Relaxed structures: KLaTi2O6

In KLaTi2O6, one O atom in 24 (site 4 of 4) was replaced by H, N or P. All runs used one cell of 40 atoms, in which the atoms and the lattice relaxed.

H substituting for O (site 4 of 4) in KLaTi2O6 (Pmm2), 1 in 24, relaxed in PBEsol (Quantum ESPRESSO):
{"group": "Amm2", "cell": {"a": 7.786, "b": 15.551, "c": 7.782}, "sites": [["H", "2b", 0.5, 0, 0.536], ["K", "4d", 0, 0.1264, 0.7899], ["K", "4d", 0, 0.1264, 0.2821], ["La", "4e", 0.5, 0.1271, 0.2815], ["La", "4e", 0.5, 0.1272, 0.7905], ["O", "2a", 0, 0, 0.036], ["O", "2a", 0, 0, 0.536], ["O", "2b", 0.5, 0, 0.0361], ["O", "4c", 0.2804, 0, 0.2901], ["O", "4c", 0.2805, 0, 0.782], ["O", "4d", 0, 0.2448, 0.536], ["O", "4e", 0.5, 0.245, 0.036], ["O", "8f", 0.2636, 0.1252, 0.036], ["O", "8f", 0.2688, 0.25, 0.286], ["O", "8f", 0.2869, 0.1221, 0.536], ["Ti", "4c", 0.2402, 0, 0.5359], ["Ti", "4c", 0.2452, 0, 0.0359], ["Ti", "8f", 0.2444, 0.2498, 0.036]]}

N substituting for O (site 4 of 4) in KLaTi2O6 (Pmm2), 1 in 24, spin-polarized, relaxed in PBEsol (Quantum ESPRESSO):
{"group": "Amm2", "cell": {"a": 7.821, "b": 15.493, "c": 7.825}, "sites": [["K", "4d", 0, 0.1247, 0.7121], ["K", "4d", 0, 0.1249, 0.2113], ["La", "4e", 0.5, 0.1239, 0.2059], ["La", "4e", 0.5, 0.1246, 0.7145], ["N", "2b", 0.5, 0, 0.4644], ["O", "2a", 0, 0, 0.4696], ["O", "2a", 0, 0, 0.9624], ["O", "2b", 0.5, 0, 0.9738], ["O", "4c", 0.2618, 0, 0.2138], ["O", "4c", 0.2697, 0, 0.7198], ["O", "4d", 0, 0.2474, 0.4648], ["O", "4e", 0.5, 0.2464, 0.9691], ["O", "8f", 0.2679, 0.1255, 0.9662], ["O", "8f", 0.2709, 0.25, 0.2169], ["O", "8f", 0.28, 0.1243, 0.4663], ["Ti", "4c", 0.241, 0, 0.9592], ["Ti", "4c", 0.2437, 0, 0.4575], ["Ti", "8f", 0.2446, 0.2497, 0.959]]}

P substituting for O (site 4 of 4) in KLaTi2O6 (Pmm2), 1 in 24, spin-polarized, relaxed in PBEsol (Quantum ESPRESSO):
40
Lattice="0.0026 -0.0327 -7.7598 -0.0024 -8.0886 -0.0329 -7.8255 -0.0187 -3.8774" pbc="T T T"
La -5.694 -4.08 -10.165
K -5.825 -0.056 -10.086
Ti -7.8 -6.41 -8.232
O -5.855 -6.22 -8.096
Ti -3.991 -6.145 -8.105
O -1.986 -5.846 -8.081
O -4.113 -4.107 -8.055
O -1.979 -2.331 -8.06
Ti -3.97 -1.89 -8.069
O -3.835 -0.044 -8.054
Ti -7.794 -1.829 -8.042
O -5.844 -1.975 -7.936
O -0.011 -4.161 -7.663
La -2.134 -4.069 -6.277
O -0.003 -6.399 -6.154
K -1.98 -0.041 -6.191
K -5.819 -8.049 -6.08
O -3.926 -5.909 -6.139
La -5.787 -3.996 -6.099
O -3.872 -2.226 -6.105
O 0.001 -1.974 -6.027
P -0.01 -4.106 -4.341
O -1.983 -6.178 -4.22
Ti -3.813 -6.147 -4.225
Ti -7.817 -5.963 -4.235
O -5.871 -5.834 -4.203
O -3.749 -4.078 -4.166
O -5.873 -2.31 -4.18
Ti -7.82 -1.908 -4.192
Ti -3.827 -1.886 -4.19
O -3.982 -0.023 -4.182
O -1.993 -1.973 -4.063
O -0.028 -0.041 -3.743
O -3.923 -5.903 -2.261
K -2.011 -8.03 -2.201
O -0.011 -5.657 -2.238
La -2.04 -3.979 -2.223
O -3.97 -2.2 -2.22
O -0.008 -2.412 -2.149
O -0.003 -0.097 -0.425
